Relaxed structures: CdSn3Se4

One point defect at a time was put into CdSn3Se4: Sn-on-Se antisite (next to 6 Sn); Se-on-Sn antisite (site 2 of 2); Cd-on-Sn antisite (site 2 of 2). The perfect cell has 32 atoms. Its lattice was held, and the atoms relaxed.

A neutral Sn-on-Se antisite (next to 6 Sn) in CdSn3Se4 (R-3m), 32-atom cell, relaxed in r2SCAN:
{"group": "R3m", "cell": {"a": 8.425, "c": 40.958}, "sites": [["Cd", "3a", 0, 0, 0.9992], ["Cd", "9b", 0.0025, 0.5013, 0.9995], ["Se", "3a", 0, 0, 0.1215], ["Se", "3a", 0, 0, 0.3698], ["Se", "3a", 0, 0, 0.6327], ["Se", "9b", 0.0023, 0.5011, 0.6282], ["Se", "9b", 0.1679, 0.3358, 0.4574], ["Se", "9b", 0.1687, 0.3375, 0.2103], ["Se", "9b", 0.1698, 0.3395, 0.7055], ["Sn", "3a", 0, 0, 0.2525], ["Sn", "3a", 0, 0, 0.5005], ["Sn", "3a", 0, 0, 0.7482], ["Sn", "3a", 0, 0, 0.8775], ["Sn", "9b", 0.0007, 0.5004, 0.2511], ["Sn", "9b", 0.0053, 0.5026, 0.7475], ["Sn", "9b", 0.0066, 0.5033, 0.4998]]}

A neutral Sn-on-Se antisite (next to 6 Sn) in CdSn3Se4 (R-3m), 32-atom cell, relaxed in PBEsol:
{"group": "R3m", "cell": {"a": 8.342, "c": 40.372}, "sites": [["Cd", "3a", 0, 0, 0.9996], ["Cd", "9b", 0.0012, 0.5006, 0], ["Se", "3a", 0, 0, 0.1221], ["Se", "3a", 0, 0, 0.3702], ["Se", "3a", 0, 0, 0.6317], ["Se", "9b", 0.0023, 0.5011, 0.6284], ["Se", "9b", 0.1667, 0.3335, 0.4568], ["Se", "9b", 0.1679, 0.3357, 0.2099], ["Se", "9b", 0.1686, 0.3373, 0.7048], ["Sn", "3a", 0, 0, 0.2524], ["Sn", "3a", 0, 0, 0.5003], ["Sn", "3a", 0, 0, 0.7478], ["Sn", "3a", 0, 0, 0.8773], ["Sn", "9b", 0.0008, 0.5004, 0.2517], ["Sn", "9b", 0.0026, 0.5013, 0.7478], ["Sn", "9b", 0.0027, 0.5013, 0.5]]}

A neutral Se-on-Sn antisite (site 2 of 2) in CdSn3Se4 (R-3m), 32-atom cell, relaxed in r2SCAN:
32
Lattice="8.4247 0 0 4.2124 -7.296 0 -4.2124 2.432 -13.6526" pbc="T T T"
Cd 4.259 -4.824 -13.558
Cd 2.082 -1.216 -13.58
Cd 6.282 -1.2 -13.62
Cd 4.196 2.412 -13.62
Se -1.996 1.293 -12.356
Se -0.067 -2.458 -12.117
Se 4.206 -2.427 -12.081
Se 2.095 1.228 -12.082
Sn 2.171 -3.55 -10.337
Sn 6.352 -3.613 -10.295
Sn 0.106 0.03 -10.338
Sn 4.301 0.065 -10.279
Se 2.276 -1.104 -8.886
Se 4.165 -4.878 -8.612
Se 8.405 -4.87 -8.479
Se 6.289 -1.211 -8.479
Sn 6.28 1.208 -6.97
Sn 6.388 -6.034 -6.84
Sn 4.273 -2.375 -6.838
Se 0.414 -2.184 -6.299
Se 4.122 -0.039 -5.064
Se 6.115 -3.752 -5.043
Se 1.93 -3.595 -5.004
Se -0.051 -0.165 -5.007
Sn 4.253 -4.828 -3.401
Sn 8.381 -4.858 -3.287
Sn 6.292 -1.239 -3.289
Sn 2.149 -1.179 -3.224
Se 6.018 -6.029 -1.667
Se 4.097 -2.702 -1.668
Se 10.294 -6.204 -1.548
Se 8.279 -2.503 -1.526

A neutral Se-on-Sn antisite (site 2 of 2) in CdSn3Se4 (R-3m), 32-atom cell, relaxed in PBEsol:
32
Lattice="8.3422 0 0 4.1711 -7.2246 0 -4.1711 2.4082 -13.4573" pbc="T T T"
Cd 4.213 -4.775 -13.368
Cd 2.077 -1.196 -13.375
Cd 6.218 -1.203 -13.431
Cd 4.141 2.393 -13.431
Se -1.965 1.287 -12.076
Se -0.014 -2.404 -11.943
Se 4.196 -2.355 -11.9
Se 2.13 1.22 -11.902
Sn 2.103 -3.544 -10.169
Sn 0.056 0.001 -10.17
Sn 6.28 -3.586 -10.123
Sn 4.249 0.059 -10.137
Se 2.269 -1.085 -8.646
Se 4.154 -4.813 -8.469
Se 8.361 -4.719 -8.354
Se 6.336 -1.216 -8.357
Sn 6.292 -5.99 -6.76
Sn 4.203 -2.373 -6.76
Sn 6.214 1.192 -6.795
Se 0.235 -2.263 -6.384
Se 1.906 -3.555 -5.048
Se -0.05 -0.17 -5.05
Se 4.111 -0.022 -4.996
Se 6.066 -3.71 -4.918
Sn 4.163 -4.81 -3.331
Sn 8.268 -4.818 -3.266
Sn 6.208 -1.249 -3.267
Sn 2.074 -1.199 -3.214
Se 6.011 -5.993 -1.613
Se 4.061 -2.618 -1.615
Se 10.234 -6.119 -1.509
Se 8.241 -2.454 -1.508

A neutral Cd-on-Sn antisite (site 2 of 2) in CdSn3Se4 (R-3m), 32-atom cell, relaxed in r2SCAN:
{"group": "R-3m", "cell": {"a": 8.425, "c": 40.958}, "sites": [["Cd", "3a", 0, 0, 0], ["Cd", "3b", 0, 0, 0.5], ["Cd", "9d", 0, 0.5, 0.5], ["Se", "6c", 0, 0, 0.1284], ["Se", "6c", 0, 0, 0.3759], ["Se", "18h", 0.0031, 0.5015, 0.8713], ["Se", "18h", 0.01, 0.505, 0.6252], ["Sn", "6c", 0, 0, 0.247], ["Sn", "9e", 0, 0.5, 0], ["Sn", "18h", 0.0031, 0.5015, 0.7513]]}

A neutral Cd-on-Sn antisite (site 2 of 2) in CdSn3Se4 (R-3m), 32-atom cell, relaxed in PBEsol:
{"group": "R-3m", "cell": {"a": 8.342, "c": 40.372}, "sites": [["Cd", "3a", 0, 0, 0], ["Cd", "3b", 0, 0, 0.5], ["Cd", "9d", 0, 0.5, 0.5], ["Se", "6c", 0, 0, 0.1291], ["Se", "6c", 0, 0, 0.3762], ["Se", "18h", 0.0017, 0.5009, 0.8713], ["Se", "18h", 0.0091, 0.5045, 0.6252], ["Sn", "6c", 0, 0, 0.248], ["Sn", "9e", 0, 0.5, 0], ["Sn", "18h", 0.0018, 0.5009, 0.7517]]}
